MnPt2Ni9 (Cmmm)

MnPt2Ni9 was modelled from FePt2Ni9 (Cmmm; itself made from PtNi3 by substitution) by replacing Fe by Mn.

The geometry is from PBE (VASP, 500 eV cutoff) under symmetry constraints. Single-point runs followed with all-electron LDA (FLEUR). Values from the machine-learned potential PET-OMat-S follow a separate relaxation.

Computing times, on virtual CPUs of a shared server
Method | k-points | One run
PBE (VASP) | 6×6×8 | not given
LDA (FLEUR) | 6×6×8 | 26 min on 8 CPUs
PET-OMat-S | n/a | under 1 s on 1 CPU
One run is the wall time to compute the 12-atom cell from scratch, at fixed geometry with those k-points, plus any analysis of its bands, orbitals and charges, which differs between methods.

The density of states is a broadened average over interpolated bands, and can be 20% or more from the value at the Fermi level itself. The formation energy's elemental references include antiferromagnetic fcc Mn. The spins were started parallel, and another order may lie lower.

Orthorhombic, Cmmm (No. 65), with a = 5.131 Å, b = 15.402 Å, c = 3.631 Å
Mn 2a (0, 0, 0)
Ni 8q (0.245, 0.0811, 1/2), 2b (0, 1/2, 0), 4i (0, 0.1636, 0), 4f (1/4, 1/4, 1/2)
Pt 4i (0, 0.3337, 0)

Property | PBE | PET-OMat-S | LDA
Formation energy (eV/atom) | −0.077 | −0.082 | n/a
Spin moment per atom (μB) | 0.82 | n/a | 0.72
Volume per atom (Å³) | 11.96 | 11.85 | n/a
Bulk modulus (GPa) | n/a | 189 | n/a
Density of states within 0.4 eV of E_F (states/eV per atom) | 1.37 | n/a | 1.52

It has no band gap in PBE, and the states at the Fermi level are mainly Ni d.

At 0 K, PET-OMat-S finds no imaginary vibration in a supercell of 24 atoms.